Relaxed structures: Mg2Pd3Sb

In Mg2Pd3Sb, a fraction x of the Sb atoms was replaced by As. Every composition used one cell of 12 atoms with 2 of these sites, and the atoms and the lattice relaxed.

Mg2Pd3Sb (C2/m), relaxed in SOGGA11 (VASP):
{"group": "C2/m", "cell": {"a": 7.986, "b": 4.623, "c": 5.63, "beta": 90.18}, "sites": [["Mg", "4i", 0.1667, 0.5, 0.1561], ["Pd", "2a", 0, 0, 0], ["Pd", "4i", 0.1671, 0.5, 0.6642], ["Sb", "2c", 0, 0, 0.5]]}

Mg2Pd3Sb (C2/m), relaxed in HSE06 (our DFT code):
{"group": "C2/m", "cell": {"a": 7.875, "b": 4.555, "c": 5.545, "beta": 90.15}, "sites": [["Mg", "4i", 0.1667, 0.5, 0.162], ["Pd", "2a", 0, 0, 0], ["Pd", "4i", 0.167, 0.5, 0.667], ["Sb", "2c", 0, 0, 0.5]]}

Mg4Pd6SbAs (C2/m), relaxed in PBEsol (our DFT code):
{"group": "C2/m", "cell": {"a": 13.39, "b": 4.489, "c": 7.768, "beta": 125.44}, "sites": [["As", "2a", 0, 0, 0], ["Mg", "4i", 0.1699, 0, 0.8359], ["Mg", "4i", 0.1702, 0.5, 0.3368], ["Pd", "4i", 0.0801, 0.5, 0.9185], ["Pd", "4i", 0.0802, 0, 0.4049], ["Pd", "4i", 0.2437, 0, 0.2431], ["Sb", "2d", 0, 0.5, 0.5]]}

Mg4Pd6SbAs (C2/m), relaxed in SOGGA11 (VASP):
{"group": "C2/m", "cell": {"a": 13.647, "b": 4.574, "c": 7.916, "beta": 125.4}, "sites": [["As", "2a", 0, 0, 0], ["Mg", "4i", 0.171, 0, 0.5052], ["Mg", "4i", 0.1712, 0.5, 0.0047], ["Pd", "4i", 0.0794, 0, 0.756], ["Pd", "4i", 0.0802, 0.5, 0.2426], ["Pd", "4i", 0.2427, 0, 0.2432], ["Sb", "2d", 0, 0.5, 0.5]]}

Mg4Pd6SbAs (C2/m), relaxed in HSE06 (our DFT code):
{"group": "C2/m", "cell": {"a": 13.441, "b": 4.513, "c": 7.818, "beta": 125.47}, "sites": [["As", "2a", 0, 0, 0], ["Mg", "4i", 0.1675, 0.5, 0.0023], ["Mg", "4i", 0.1677, 0, 0.5002], ["Pd", "4i", 0.082, 0.5, 0.2451], ["Pd", "4i", 0.0826, 0, 0.7559], ["Pd", "4i", 0.2451, 0, 0.2448], ["Sb", "2d", 0, 0.5, 0.5]]}

Mg2Pd3As (C2/m), relaxed in r2SCAN (our DFT code):
{"group": "C2/m", "cell": {"a": 7.719, "b": 4.458, "c": 5.43, "beta": 90.01}, "sites": [["As", "2c", 0, 0, 0.5], ["Mg", "4i", 0.1665, 0.5, 0.8346], ["Pd", "2a", 0, 0, 0], ["Pd", "4i", 0.1673, 0.5, 0.3373]]}

Mg2Pd3As (C2/m), relaxed in PBEsol (our DFT code):
{"group": "C2/m", "cell": {"a": 7.678, "b": 4.432, "c": 5.41, "beta": 90.0}, "sites": [["As", "2c", 0, 0, 0.5], ["Mg", "4i", 0.1665, 0.5, 0.8373], ["Pd", "2a", 0, 0, 0], ["Pd", "4i", 0.1671, 0.5, 0.3422]]}
